Relaxed structures: PbSnSeTe

In PbSnSeTe, every Sn atom was replaced by Mg or Hg. Each began in the structure of PbSnSeTe, and the atoms and the lattice relaxed within its symmetry.

PbSnSeTe (P4mm), relaxed in r2SCAN (VASP):
{"group": "P4mm", "cell": {"a": 4.454, "c": 12.748}, "sites": [["Pb", "1a", 0, 0, 0.5194], ["Pb", "1a", 0, 0, 0.9968], ["Se", "1a", 0, 0, 0.7502], ["Se", "1b", 0.5, 0.5, 0.9828], ["Sn", "1b", 0.5, 0.5, 0.2541], ["Sn", "1b", 0.5, 0.5, 0.7658], ["Te", "1a", 0, 0, 0.243], ["Te", "1b", 0.5, 0.5, 0.4879]]}

PbMgSeTe (P4mm), unstable to distortion according to a learned potential, relaxed in PBEsol (VASP):
{"group": "P4mm", "cell": {"a": 4.282, "c": 12.085}, "sites": [["Mg", "1b", 0.5, 0.5, 0.2273], ["Mg", "1b", 0.5, 0.5, 0.7588], ["Pb", "1a", 0, 0, 0.5117], ["Pb", "1a", 0, 0, 0.9916], ["Se", "1a", 0, 0, 0.7542], ["Se", "1b", 0.5, 0.5, 0.9932], ["Te", "1a", 0, 0, 0.2516], ["Te", "1b", 0.5, 0.5, 0.5116]]}

PbHgSeTe (P4mm), unstable to distortion according to a learned potential, relaxed in PBEsol (VASP):
{"group": "P4mm", "cell": {"a": 4.316, "c": 12.13}, "sites": [["Hg", "1b", 0.5, 0.5, 0.2416], ["Hg", "1b", 0.5, 0.5, 0.757], ["Pb", "1a", 0, 0, 0.5133], ["Pb", "1a", 0, 0, 0.987], ["Se", "1a", 0, 0, 0.7514], ["Se", "1b", 0.5, 0.5, 0.9843], ["Te", "1a", 0, 0, 0.2499], ["Te", "1b", 0.5, 0.5, 0.5154]]}

PbHgSeTe (P4mm), held on the lattice of PbSnSeTe, relaxed in r2SCAN (VASP):
{"group": "P4mm", "cell": {"a": 4.448, "c": 12.805}, "sites": [["Hg", "1b", 0.5, 0.5, 0.2635], ["Hg", "1b", 0.5, 0.5, 0.754], ["Pb", "1a", 0, 0, 0.5183], ["Pb", "1a", 0, 0, 0.9719], ["Se", "1a", 0, 0, 0.7481], ["Se", "1b", 0.5, 0.5, 0.9622], ["Te", "1a", 0, 0, 0.2539], ["Te", "1b", 0.5, 0.5, 0.5281]]}

PbHgSeTe (P4mm), held on the lattice of PbSnSeTe, relaxed in PBEsol (VASP):
{"group": "P4mm", "cell": {"a": 4.388, "c": 12.473}, "sites": [["Hg", "1b", 0.5, 0.5, 0.2501], ["Hg", "1b", 0.5, 0.5, 0.7574], ["Pb", "1a", 0, 0, 0.5148], ["Pb", "1a", 0, 0, 0.9807], ["Se", "1a", 0, 0, 0.7491], ["Se", "1b", 0.5, 0.5, 0.9741], ["Te", "1a", 0, 0, 0.2492], ["Te", "1b", 0.5, 0.5, 0.5246]]}
